Relaxed structures: MgCNi3

A uniaxial stress strained MgCNi3 along [001]. Positive strain is tensile. The atoms and the rest of the lattice relaxed, so that the only stress is the imposed one.

MgCNi3 (Pm-3m), -1.6% uniaxial strain along [001], relaxed in PBE (VASP):
{"group": "P4/mmm", "cell": {"a": 3.835, "c": 3.759}, "sites": [["C", "1d", 0.5, 0.5, 0.5], ["Mg", "1a", 0, 0, 0], ["Ni", "1c", 0.5, 0.5, 0], ["Ni", "2e", 0, 0.5, 0.5]]}

MgCNi3 (Pm-3m), -0.8% uniaxial strain along [001], relaxed in PBE (VASP):
{"group": "P4/mmm", "cell": {"a": 3.827, "c": 3.789}, "sites": [["C", "1d", 0.5, 0.5, 0.5], ["Mg", "1a", 0, 0, 0], ["Ni", "1c", 0.5, 0.5, 0], ["Ni", "2e", 0, 0.5, 0.5]]}

MgCNi3 (Pm-3m), +0.8% uniaxial strain along [001], relaxed in PBE (VASP):
{"group": "P4/mmm", "cell": {"a": 3.812, "c": 3.85}, "sites": [["C", "1d", 0.5, 0.5, 0.5], ["Mg", "1a", 0, 0, 0], ["Ni", "1c", 0.5, 0.5, 0], ["Ni", "2e", 0, 0.5, 0.5]]}

MgCNi3 (Pm-3m), +1.6% uniaxial strain along [001], relaxed in PBE (VASP):
{"group": "P4/mmm", "cell": {"a": 3.805, "c": 3.881}, "sites": [["C", "1d", 0.5, 0.5, 0.5], ["Mg", "1a", 0, 0, 0], ["Ni", "1c", 0.5, 0.5, 0], ["Ni", "2e", 0, 0.5, 0.5]]}

MgCNi3 (Pm-3m), +1.6% uniaxial strain along [001], other dimensions held, relaxed in PBE (VASP):
{"group": "P4/mmm", "cell": {"a": 3.82, "c": 3.881}, "sites": [["C", "1d", 0.5, 0.5, 0.5], ["Mg", "1a", 0, 0, 0], ["Ni", "1c", 0.5, 0.5, 0], ["Ni", "2e", 0, 0.5, 0.5]]}
